Relaxed structures: Mg3V2O8

A uniaxial stress strained Mg3V2O8 along [001]. Positive strain is tensile. The atoms and the rest of the lattice relaxed, so that the only stress is the imposed one.

Mg3V2O8 (Cmce), +1.2% uniaxial strain along [001], relaxed in r2SCAN:
{"group": "Cmce", "cell": {"a": 6.014, "b": 11.404, "c": 8.383}, "sites": [["Mg", "4a", 0, 0, 0], ["Mg", "8e", 0.25, 0.135, 0.75], ["O", "8f", 0, 0.0019, 0.7542], ["O", "8f", 0, 0.2484, 0.2752], ["O", "16g", 0.2283, 0.1176, 0.4994], ["V", "8f", 0, 0.1203, 0.3809]]}

Mg3V2O8 (Cmce), +1.2% uniaxial strain along [001], relaxed in PBEsol:
{"group": "Cmce", "cell": {"a": 6.023, "b": 11.399, "c": 8.4}, "sites": [["Mg", "4a", 0, 0, 0], ["Mg", "8e", 0.25, 0.1355, 0.75], ["O", "8f", 0, 0.0024, 0.7544], ["O", "8f", 0, 0.2479, 0.2758], ["O", "16g", 0.2279, 0.1173, 0.4993], ["V", "8f", 0, 0.1194, 0.3809]]}

Mg3V2O8 (Cmce), +2.4% uniaxial strain along [001], relaxed in r2SCAN:
{"group": "Cmce", "cell": {"a": 5.996, "b": 11.369, "c": 8.483}, "sites": [["Mg", "4a", 0, 0, 0], ["Mg", "8e", 0.25, 0.1342, 0.75], ["O", "8f", 0, 0.0013, 0.7541], ["O", "8f", 0, 0.2488, 0.2771], ["O", "16g", 0.2281, 0.1176, 0.4998], ["V", "8f", 0, 0.1203, 0.3818]]}

Mg3V2O8 (Cmce), +2.4% uniaxial strain along [001], relaxed in PBEsol:
{"group": "Cmce", "cell": {"a": 6.007, "b": 11.356, "c": 8.499}, "sites": [["Mg", "4a", 0, 0, 0], ["Mg", "8e", 0.25, 0.1344, 0.75], ["O", "8f", 0, 0.0015, 0.7542], ["O", "8f", 0, 0.2486, 0.2778], ["O", "16g", 0.2277, 0.1174, 0.4998], ["V", "8f", 0, 0.1197, 0.382]]}

Mg3V2O8 (Cmce), +3.6% uniaxial strain along [001], relaxed in r2SCAN:
{"group": "Cmce", "cell": {"a": 5.979, "b": 11.336, "c": 8.582}, "sites": [["Mg", "4a", 0, 0, 0], ["Mg", "8e", 0.25, 0.1335, 0.75], ["O", "8f", 0, 0.0008, 0.7537], ["O", "8f", 0, 0.2492, 0.2788], ["O", "16g", 0.2279, 0.1176, 0.5], ["V", "8f", 0, 0.1203, 0.3825]]}

Mg3V2O8 (Cmce), +3.6% uniaxial strain along [001], relaxed in PBEsol:
{"group": "Cmce", "cell": {"a": 5.991, "b": 11.322, "c": 8.599}, "sites": [["Mg", "4a", 0, 0, 0], ["Mg", "8e", 0.25, 0.1337, 0.75], ["O", "8f", 0, 0.0009, 0.7539], ["O", "8f", 0, 0.249, 0.2796], ["O", "16g", 0.2276, 0.1174, 0.5], ["V", "8f", 0, 0.1197, 0.3827]]}

Mg3V2O8 (Cmce), +3.6% uniaxial strain along [001], other dimensions held, relaxed in r2SCAN:
{"group": "Cmce", "cell": {"a": 6.029, "b": 11.447, "c": 8.582}, "sites": [["Mg", "4a", 0, 0, 0], ["Mg", "8e", 0.25, 0.1341, 0.75], ["O", "8f", 0, 0.0008, 0.7538], ["O", "8f", 0, 0.2491, 0.2802], ["O", "16g", 0.2264, 0.1168, 0.4995], ["V", "8f", 0, 0.12, 0.3821]]}

Mg3V2O8 (Cmce), +3.6% uniaxial strain along [001], other dimensions held, relaxed in PBEsol:
{"group": "Cmce", "cell": {"a": 6.042, "b": 11.428, "c": 8.599}, "sites": [["Mg", "4a", 0, 0, 0], ["Mg", "8e", 0.25, 0.1341, 0.75], ["O", "8f", 0, 0.0008, 0.7539], ["O", "8f", 0, 0.2491, 0.2811], ["O", "16g", 0.226, 0.1166, 0.4995], ["V", "8f", 0, 0.1195, 0.3823]]}
